Relaxed structures: Ca3ScCoO6

In Ca3ScCoO6, one Co atom in 4 was replaced by Mg or Ir. All runs used one cell of 44 atoms, in which the atoms and the lattice relaxed.

Ca3ScCoO6 (R-3c), relaxed in r2SCAN:
{"group": "R-3c", "cell": {"a": 9.143, "c": 10.494}, "sites": [["Ca", "18e", 0, 0.3685, 0.75], ["Co", "6b", 0, 0, 0], ["O", "36f", 0.0233, 0.1781, 0.8883], ["Sc", "6a", 0, 0, 0.25]]}

Mg substituting for Co in Ca3ScCoO6 (R-3c), 1 in 4, spin-polarized, relaxed in r2SCAN:
{"group": "R-3", "cell": {"a": 9.26, "c": 21.215}, "sites": [["Ca", "18f", 0.0005, 0.3654, 0.125], ["Ca", "18f", 0.0036, 0.3699, 0.6251], ["Co", "3b", 0, 0, 0.5], ["Co", "6c", 0, 0, 0.2504], ["Mg", "3a", 0, 0, 0], ["O", "18f", 0.0142, 0.1772, 0.5572], ["O", "18f", 0.0259, 0.184, 0.06], ["O", "18f", 0.0259, 0.8456, 0.3072], ["O", "18f", 0.0304, 0.848, 0.805], ["Sc", "6c", 0, 0, 0.1242], ["Sc", "6c", 0, 0, 0.3757]]}

Mg substituting for Co in Ca3ScCoO6 (R-3c), 1 in 4, spin-polarized, relaxed in PBEsol (doubtful):
{"group": "R-3", "cell": {"a": 9.124, "c": 20.989}, "sites": [["Ca", "18f", 0.0003, 0.6329, 0.8745], ["Ca", "18f", 0.0011, 0.3688, 0.6251], ["Co", "3b", 0, 0, 0.5], ["Co", "6c", 0, 0, 0.2512], ["Mg", "3a", 0, 0, 0], ["O", "18f", 0.0127, 0.172, 0.555], ["O", "18f", 0.0245, 0.8469, 0.3064], ["O", "18f", 0.0266, 0.8483, 0.8036], ["O", "18f", 0.0288, 0.1875, 0.0602], ["Sc", "6c", 0, 0, 0.1251], ["Sc", "6c", 0, 0, 0.3755]]}

Ir substituting for Co in Ca3ScCoO6 (R-3c), 1 in 4, relaxed in r2SCAN:
{"group": "R-3", "cell": {"a": 9.173, "c": 21.189}, "sites": [["Ca", "18f", 0.0003, 0.3696, 0.126], ["Ca", "18f", 0.0037, 0.6347, 0.3754], ["Co", "3b", 0, 0, 0.5], ["Co", "6c", 0, 0, 0.2515], ["Ir", "3a", 0, 0, 0], ["O", "18f", 0.0161, 0.1741, 0.5555], ["O", "18f", 0.0223, 0.845, 0.3067], ["O", "18f", 0.0244, 0.8464, 0.8042], ["O", "18f", 0.0305, 0.1872, 0.0607], ["Sc", "6c", 0, 0, 0.1279], ["Sc", "6c", 0, 0, 0.3758]]}

Ir substituting for Co in Ca3ScCoO6 (R-3c), 1 in 4, relaxed in PBEsol:
{"group": "R-3", "cell": {"a": 9.114, "c": 21.07}, "sites": [["Ca", "18f", 0.0005, 0.3697, 0.1259], ["Ca", "18f", 0.0037, 0.6346, 0.3754], ["Co", "3b", 0, 0, 0.5], ["Co", "6c", 0, 0, 0.2516], ["Ir", "3a", 0, 0, 0], ["O", "18f", 0.0169, 0.175, 0.5554], ["O", "18f", 0.0225, 0.8447, 0.3066], ["O", "18f", 0.0244, 0.8458, 0.804], ["O", "18f", 0.0298, 0.1871, 0.0606], ["Sc", "6c", 0, 0, 0.1281], ["Sc", "6c", 0, 0, 0.3758]]}
